Crystal record: Co4AlSi3Ge4 (I-42m)

Co4AlSi3Ge4 was derived from CoSi2 (Fm-3m) by making a 1 + 1 superlattice of Si and Ge (001) planes, then replacing 25% of the Si by Al in an ordered pattern.

Method
VASP relaxed the cell in r2SCAN, with PBE PAW potentials (Al, Si, Co, Ge_d), a 500 eV cutoff, Gaussian smearing of 0.1 eV. That geometry also served for LDA (GPAW). A copy was also relaxed with PBEsol (VASP) and the machine-learned potential PET-OMat-S.

Computing times, on virtual CPUs of a shared Intel Xeon server
Method | k-points | One run
r2SCAN (VASP) | 6×6×6 | not given
r2SCAN (GPAW) | 6×6×6 | 4 min on 8 CPUs
PBEsol (VASP) | 6×6×6 | not given
LDA (GPAW) | 6×6×6 | 6.3 min on 2 CPUs
LAK (VASP) | 6×6×6 | not given
PET-OMat-S | n/a | under 1 s on 1 CPU
One run is the wall time to compute the 12-atom cell from scratch, at fixed geometry with those k-points, plus any analysis of its bands, orbitals and charges, which differs between methods.

The properties listed below are for a state with no moment on Co. The density of states is a broadened average over interpolated bands, and can be 20% or more from the value at the Fermi level itself.

Properties
Formation energy (eV/atom): r2SCAN gives −0.204, PBEsol gives −0.358, PET-OMat-S gives −0.276
Volume per atom (Å³): r2SCAN gives 13.70, PBEsol gives 13.67, PET-OMat-S gives 14.24
Bulk modulus (GPa): PET-OMat-S gives 130
Density of states within 0.4 eV of E_F (states/eV per atom): r2SCAN gives 0.48, PBEsol gives 0.54, LDA gives 0.55

It has no band gap in r2SCAN, and the states at the Fermi level are mainly Co d.

Stability
At 0 K, PET-OMat-S finds no imaginary vibration at the zone centre. Its r2SCAN energy of mixing from CoSiGe and CoAlGe in the P4/nmm structure is −9 meV/atom.

Structure
data_Co4AlSi3Ge4
_symmetry_space_group_name_H-M 'I-42m'
_symmetry_Int_Tables_number 121
_cell_length_a 5.459
_cell_length_b 5.459
_cell_length_c 11.033
_cell_angle_alpha 90
_cell_angle_beta 90
_cell_angle_gamma 90
loop_
_atom_site_label
_atom_site_fract_x
_atom_site_fract_y
_atom_site_fract_z
Ge1 0 0.5 0.25
Al1 0 0 0
Si1 0 0 0.5
Ge2 0 0 0.2446
Si2 0 0.5 0
Co1 0.2404 0.2404 0.3789